GaSbO4 (P1)

This crystal was derived from GaNbO4 (C2) by rearranging the Ga and Nb atoms into a pattern of space group P1, then replacing Nb by Sb.

The geometry is from PBEsol (VASP, 520 eV cutoff). Single-point runs followed with the hybrid HSE06 (VASP).

Computing times, on virtual CPUs of a shared Intel Xeon server
Method | k-points | One run
PBEsol (VASP) | 3×3×3 | 4.6 min on 2 CPUs
HSE06 (VASP) | 2×2×2 | 7.3 min on 16 CPUs
One run is the wall time to compute the 24-atom cell from scratch, at fixed geometry with those k-points, plus any analysis of its bands, orbitals and charges, which differs between methods.

Spin-orbit coupling is left out of the properties listed below, though the crystal holds Sb.

The crystal is triclinic (P1). Its primitive cell in fractional coordinates:
a, b, c = 6.481, 7.779, 7.647 Å; α, β, γ = 120.64°, 112.99°, 72.26°
O 0.879 0.8412 0.6138
O 0.8704 0.3236 0.6092
O 0.1197 0.159 0.3879
O 0.1364 0.6585 0.3846
O 0.7681 0.0865 0.9956
O 0.7544 0.5249 0.0098
O 0.2294 0.9363 0.002
O 0.2226 0.4458 0.9862
O 0.7136 0.955 0.2663
O 0.7057 0.4794 0.3183
O 0.2999 0.0284 0.7117
O 0.2803 0.5294 0.7017
O 0.5269 0.1821 0.632
O 0.5477 0.7085 0.7001
O 0.4785 0.8035 0.3505
O 0.4635 0.3012 0.3432
Ga 0.621 0.9496 0.717
Ga 0.3736 0.5485 0.2541
Ga 0.8073 0.6821 0.2979
Ga 0.2011 0.2918 0.7153
Sb 0.6096 0.4527 0.7239
Sb 0.3977 0.0388 0.2949
Sb 0.7833 0.2014 0.2825
Sb 0.2104 0.8025 0.7017

Property | Method and value
Band gap (eV) | PBEsol gives 0.52, HSE06 gives 2.13
Formation energy (eV/atom) | PBEsol gives −1.564
Volume per atom (Å³) | PBEsol gives 12.61

In PBEsol the gap is nearly direct; the valence edge is mainly O p.

A sample of this composition has been made, with a cell that fits P42/mnm (quoted by Hiroi, 2015).

At 0 K, the machine-learned potential PET-MAD-S 1.6+D3(BJ) finds no imaginary vibration in a supercell of 48 atoms.